CrSeO6 (Pmma)

CrSeO6 was derived from WMoO6 (Pmma; itself made from WO3 by substitution) by replacing Mo by Se, then replacing W by Cr.

VASP relaxed the cell in PBE, with PBE PAW potentials (O, Cr_pv, Se), a 520 eV cutoff, Gaussian smearing of 0.1 eV. A copy was also relaxed with the machine-learned potential PET-OMat-S.

Computing times, on virtual CPUs of a shared server
Method | k-points | One run
PBE (VASP) | 4×4×7 | 2.9 min on 8 CPUs
r2SCAN (VASP) | 4×4×7 | 11 min on 6 CPUs
PET-OMat-S | n/a | under 1 s on 1 CPU
One run is the wall time to compute the 16-atom cell from scratch, at fixed geometry with those k-points, plus any analysis of its bands, orbitals and charges, which differs between methods.

The cell's proportions changed by 24% as it relaxed. A machine-learned potential finds that this structure, once disturbed, distorts and gains at least 216 meV per atom. The density of states is a broadened average over interpolated bands, and can be 20% or more from the value at the Fermi level itself. The orbitals' densities at the program's own Fermi level add up to more than the PBE density of states. Two such values in three are over 10% too low, and some by half. The properties listed below are for a state with no moment on Cr.

The crystal is orthorhombic (Pmma). Its primitive cell in POSCAR format:
CrSeO6
1.0
7.0806 0 0
0 0 -7.0983
0 5.0418 0
O Se Cr
12 2 2
Direct
0.75 0 0.5603
0.75 0.5 0.384
0.75 0.2695 0.9415
0 0.5 0
0.25 0.2695 0.0585
0 0 0
0.25 0.5 0.616
0.25 0 0.4397
0.25 0.7305 0.0585
0.5 0 0
0.75 0.7305 0.9415
0.5 0.5 0
0.75 0 0.8809
0.25 0 0.1191
0.75 0.5 0.0709
0.25 0.5 0.9291

At 0 K, local-orbital PBE in the program CP2K finds it unstable, with imaginary vibration at the zone centre (down to 406i cm⁻¹).

Property | Method and value
Formation energy (eV/atom) | PBE gives −0.725
Volume per atom (Å³) | PBE gives 15.84, PET-OMat-S gives 15.94
Density of states within 0.4 eV of E_F (states/eV per atom) | PBE gives 0.36

It has no band gap in PBE, and the states at the Fermi level are mainly O p.